Cu7AuAg4Sn4 (P-43m)

This crystal was derived from Cu2NiSn (Fm-3m; itself made from Cu3Sn by substitution) by replacing Ni by Ag, then replacing 12.5% of the Cu by Au in an ordered pattern.

r2SCAN: meta-GGA DFT (VASP), gave the structure
PBEsol: plane-wave DFT (VASP), relaxed for itself
PET-OMat-S: machine-learned potential, relaxed for itself

Computing times, on virtual CPUs of a shared Intel Xeon server
Method | k-points | One run
r2SCAN (VASP) | 5×5×5 | not given
r2SCAN (GPAW) | 5×5×5 | 14 min on 8 CPUs
PBEsol (VASP) | 5×5×5 | not given
r2SCAN+rVV10 (VASP) | 5×5×5 | not given
PET-OMat-S | n/a | under 1 s on 1 CPU
One run is the wall time to compute the 16-atom cell from scratch, at fixed geometry with those k-points, plus any analysis of its bands, orbitals and charges, which differs between methods.

A machine-learned potential finds that this structure, once disturbed, distorts and gains at least 16 meV per atom. The density of states is a broadened average over interpolated bands, and can be 20% or more from the value at the Fermi level itself.

data_Cu7AuAg4Sn4
_symmetry_space_group_name_H-M 'P-43m'
_symmetry_Int_Tables_number 215
_cell_length_a 6.367
_cell_length_b 6.367
_cell_length_c 6.367
_cell_angle_alpha 90
_cell_angle_beta 90
_cell_angle_gamma 90
loop_
_atom_site_label
_atom_site_fract_x
_atom_site_fract_y
_atom_site_fract_z
Ag1 0.243 0.243 0.757
Au1 0.5 0.5 0.5
Cu1 0 0 0.5
Cu2 0 0 0
Cu3 0 0.5 0.5
Sn1 0.2448 0.2448 0.2448

Method | Formation energy (eV/atom) | Volume per atom (Å³) | Density of states within 0.4 eV of E_F (states/eV per atom)
r2SCAN | 0.092 | 16.13 | 0.22
PBEsol | 0.031 | 15.77 | 0.23
PET-OMat-S | 0.044 | 16.65 | n/a

It has no band gap in r2SCAN.

At 0 K, PET-OMat-S finds it unstable, with imaginary vibration at the zone centre (down to 37i cm⁻¹). In r2SCAN it is unstable against its elements.